Computed properties of Sc2TiZnN (P4/mmm)

The starting structure is a calculated one from the Alexandria database (agm001620429).

The geometry is from r2SCAN (500 eV cutoff) under symmetry constraints. Values from PBEsol follow a separate relaxation.

Computing times, on virtual CPUs of a shared AMD EPYC server
Method | k-points | One run
r2SCAN | 8×8×9 | 36 s on 1 CPU
PBEsol | 8×8×9 | 30 s on 1 CPU
r2SCAN (second run) | 8×8×9 | 22 s on 1 CPU
HSE06 | 7×7×7 | 49 s on 2 CPUs
PBEsol+DMFT (w2dynamics) | 14×12×12 | not given
One run is the wall time to compute the 5-atom cell from scratch, at fixed geometry with those k-points, plus any analysis of its bands, orbitals and charges, which differs between methods. DMFT's k-points and times are for primitive cells, which can have fewer atoms, and one run covers its bands and all the iterations of its loop.

The plasma energy is the unscreened one, from the bands' slopes on the Fermi surface, which was sampled on a fine grid of its own, and not on the k-mesh. It is not the plasmon's energy, which is shifted by transitions between bands. Among metals that have been measured, Drude fits to optical data mostly come within 10% of such values for simple and noble metals. They are up to about 40% lower for transition metals and their compounds, and lower still for strongly correlated ones. The mean over directions is a root mean square. The product ρλ of resistivity and mean free path follows from the Fermi surface alone, which was sampled on a fine grid of its own, and not on the k-mesh. It assumes one mean free path λ for all electrons, and gives neither ρ nor λ by itself. The smaller it is, the less resistivity a thin film's or wire's surfaces add. As a guide to real films it is rough: among metals that have been measured, fits to resistivity against thickness match it for some, and are larger for most, at times tenfold. The mean over directions is a harmonic one, and can be far from the value in any one direction: here the values in the basal plane and along c differ by a factor of up to 1.7.

The crystal is tetragonal (P4/mmm). Its primitive cell in POSCAR format:
Sc2TiZnN
1.0
4.3564 0 0
0 4.3564 0
0 0 4.1365
N Sc Ti Zn
1 2 1 1
Direct
0 0 0.5
0 0.5 0.5
0.5 0 0.5
0 0 0
0.5 0.5 0

At 0 K, PBEsol finds an imaginary vibration in a supercell of 1080 atoms, which may only come from too few k-points.

Method | Formation energy (eV/atom) | Volume per atom (Å³) | Drude plasma energy (mean over directions), in eV | Resistivity times mean free path, ρλ (mean over directions), in 10⁻¹⁶ Ω m²
r2SCAN | −1.051 | 15.70 | 2.96 | 20.0
PBEsol | −1.008 | 15.36 | 2.95 | 19.7

It has no band gap in r2SCAN, and the states at the Fermi level are mainly Ti d and Sc d. It has none in HSE06 either. Dynamical mean-field theory (PBEsol+DMFT in w2dynamics; U = 4.6 eV and J = 0.57 eV on Ti d; a static U of 6 eV on N p) describes the paramagnet at 600 K. Such results depend on U and J, and some true Mott insulators stay metals. The paramagnet is a Fermi liquid. It has a mass enhancement of 1.2 and no large unscreened d moment.